Relaxed structures: Ta5Nb3C2N2

One point defect at a time was put into Ta5Nb3C2N2: N vacancy (next to 6 Ta); Nb vacancy (site 2 of 3). The perfect cell has 48 atoms. Its lattice was held, and the atoms relaxed.

A neutral N vacancy (next to 6 Ta) in Ta5Nb3C2N2 (P3m1), 48-atom cell, relaxed in r2SCAN:
{"group": "P3m1", "cell": {"a": 6.226, "c": 19.575}, "sites": [["C", "1a", 0, 0, 0.4993], ["C", "1a", 0, 0, 0.9995], ["C", "3d", 0.0002, 0.5001, 0.4996], ["C", "3d", 0.5001, 0.0001, 0.9992], ["N", "1a", 0, 0, 0.2488], ["N", "3d", 0, 0.5, 0.2488], ["N", "3d", 0.5, 0.0001, 0.7507], ["Nb", "1c", "2/3", "1/3", 0.0642], ["Nb", "1c", "2/3", "1/3", 0.3121], ["Nb", "1c", "2/3", "1/3", 0.5648], ["Nb", "3d", 0.1667, 0.3334, 0.3122], ["Nb", "3d", 0.1667, 0.3334, 0.5637], ["Nb", "3d", 0.1669, 0.3338, 0.0641], ["Ta", "1b", "1/3", "2/3", 0.1875], ["Ta", "1b", "1/3", "2/3", 0.4363], ["Ta", "1b", "1/3", "2/3", 0.6878], ["Ta", "1b", "1/3", "2/3", 0.9353], ["Ta", "1c", "2/3", "1/3", 0.8137], ["Ta", "3d", 0.1665, 0.333, 0.8131], ["Ta", "3d", 0.332, 0.166, 0.6884], ["Ta", "3d", 0.333, 0.1665, 0.9365], ["Ta", "3d", 0.3334, 0.1667, 0.1875], ["Ta", "3d", 0.3338, 0.1669, 0.4364]]}

A neutral N vacancy (next to 6 Ta) in Ta5Nb3C2N2 (P3m1), 48-atom cell, relaxed in PBEsol:
{"group": "P3m1", "cell": {"a": 6.2, "c": 19.43}, "sites": [["C", "1a", 0, 0, 0.4994], ["C", "1a", 0, 0, 0.9998], ["C", "3d", 0.0001, 0.5, 0.4997], ["C", "3d", 0.5, 0.0001, 0.9995], ["N", "1a", 0, 0, 0.2492], ["N", "3d", 0, 0.5, 0.2492], ["N", "3d", 0.5001, 0.0002, 0.7505], ["Nb", "1c", "2/3", "1/3", 0.064], ["Nb", "1c", "2/3", "1/3", 0.3115], ["Nb", "1c", "2/3", "1/3", 0.5645], ["Nb", "3d", 0.1667, 0.3333, 0.3116], ["Nb", "3d", 0.1667, 0.3335, 0.5634], ["Nb", "3d", 0.1669, 0.3338, 0.0639], ["Ta", "1b", "1/3", "2/3", 0.1881], ["Ta", "1b", "1/3", "2/3", 0.4363], ["Ta", "1b", "1/3", "2/3", 0.6885], ["Ta", "1b", "1/3", "2/3", 0.9357], ["Ta", "1c", "2/3", "1/3", 0.8127], ["Ta", "3d", 0.1664, 0.3329, 0.8128], ["Ta", "3d", 0.3325, 0.1663, 0.6881], ["Ta", "3d", 0.3332, 0.1666, 0.9366], ["Ta", "3d", 0.3334, 0.1667, 0.188], ["Ta", "3d", 0.3338, 0.1669, 0.4364]]}

A neutral Nb vacancy (site 2 of 3) in Ta5Nb3C2N2 (P3m1), 48-atom cell, relaxed in r2SCAN:
{"group": "P3m1", "cell": {"a": 6.226, "c": 19.575}, "sites": [["C", "1b", "1/3", "2/3", 0.4972], ["C", "1b", "1/3", "2/3", 0.9991], ["C", "3d", 0.3327, 0.1663, 0.9994], ["C", "3d", 0.3343, 0.1671, 0.4997], ["N", "1b", "1/3", "2/3", 0.2504], ["N", "1b", "1/3", "2/3", 0.7507], ["N", "3d", 0.3336, 0.1668, 0.7506], ["N", "3d", 0.3402, 0.1701, 0.2491], ["Nb", "1a", 0, 0, 0.0642], ["Nb", "1a", 0, 0, 0.5649], ["Nb", "3d", 0.0002, 0.5001, 0.5635], ["Nb", "3d", 0.001, 0.5005, 0.064], ["Nb", "3d", 0.5019, 0.0039, 0.3118], ["Ta", "1a", 0, 0, 0.813], ["Ta", "1c", "2/3", "1/3", 0.1838], ["Ta", "1c", "2/3", "1/3", 0.4349], ["Ta", "1c", "2/3", "1/3", 0.6879], ["Ta", "1c", "2/3", "1/3", 0.9362], ["Ta", "3d", 0.164, 0.3281, 0.1904], ["Ta", "3d", 0.1642, 0.3284, 0.4365], ["Ta", "3d", 0.1666, 0.3333, 0.936], ["Ta", "3d", 0.1667, 0.3334, 0.688], ["Ta", "3d", 0.5, 0, 0.8132]]}

A neutral Nb vacancy (site 2 of 3) in Ta5Nb3C2N2 (P3m1), 48-atom cell, relaxed in PBEsol:
{"group": "P3m1", "cell": {"a": 6.2, "c": 19.43}, "sites": [["C", "1b", "1/3", "2/3", 0.4976], ["C", "1b", "1/3", "2/3", 0.9995], ["C", "3d", 0.3327, 0.1663, 0.9997], ["C", "3d", 0.3343, 0.1671, 0.4996], ["N", "1b", "1/3", "2/3", 0.2508], ["N", "1b", "1/3", "2/3", 0.7505], ["N", "3d", 0.3335, 0.1668, 0.7504], ["N", "3d", 0.3382, 0.1691, 0.25], ["Nb", "1a", 0, 0, 0.064], ["Nb", "1a", 0, 0, 0.5642], ["Nb", "3d", 0.0002, 0.5001, 0.5632], ["Nb", "3d", 0.0009, 0.5005, 0.0638], ["Nb", "3d", 0.5023, 0.0047, 0.3109], ["Ta", "1a", 0, 0, 0.8124], ["Ta", "1c", "2/3", "1/3", 0.1844], ["Ta", "1c", "2/3", "1/3", 0.435], ["Ta", "1c", "2/3", "1/3", 0.6882], ["Ta", "1c", "2/3", "1/3", 0.9364], ["Ta", "3d", 0.1641, 0.3282, 0.1908], ["Ta", "3d", 0.1646, 0.3292, 0.4364], ["Ta", "3d", 0.1666, 0.3333, 0.9362], ["Ta", "3d", 0.1667, 0.3333, 0.6883], ["Ta", "3d", 0.5, 0, 0.8125]]}

A neutral Nb vacancy (site 2 of 3) in Ta5Nb3C2N2 (P3m1), 48-atom cell, relaxed in r2SCAN+SOC:
{"group": "P3m1", "cell": {"a": 6.223, "c": 19.572}, "sites": [["C", "1b", "1/3", "2/3", 0.4973], ["C", "1b", "1/3", "2/3", 0.9991], ["C", "3d", 0.3327, 0.1664, 0.9994], ["C", "3d", 0.3343, 0.1671, 0.4996], ["N", "1b", "1/3", "2/3", 0.2504], ["N", "1b", "1/3", "2/3", 0.7507], ["N", "3d", 0.3336, 0.1668, 0.7506], ["N", "3d", 0.3399, 0.17, 0.2492], ["Nb", "1a", 0, 0, 0.0642], ["Nb", "1a", 0, 0, 0.5649], ["Nb", "3d", 0.0002, 0.5001, 0.5635], ["Nb", "3d", 0.001, 0.5005, 0.0639], ["Nb", "3d", 0.502, 0.004, 0.3118], ["Ta", "1a", 0, 0, 0.813], ["Ta", "1c", "2/3", "1/3", 0.1838], ["Ta", "1c", "2/3", "1/3", 0.4349], ["Ta", "1c", "2/3", "1/3", 0.6879], ["Ta", "1c", "2/3", "1/3", 0.9361], ["Ta", "3d", 0.1641, 0.3281, 0.1904], ["Ta", "3d", 0.1643, 0.3287, 0.4365], ["Ta", "3d", 0.1666, 0.3332, 0.9359], ["Ta", "3d", 0.1667, 0.3333, 0.688], ["Ta", "3d", 0.5, 0, 0.8132]]}
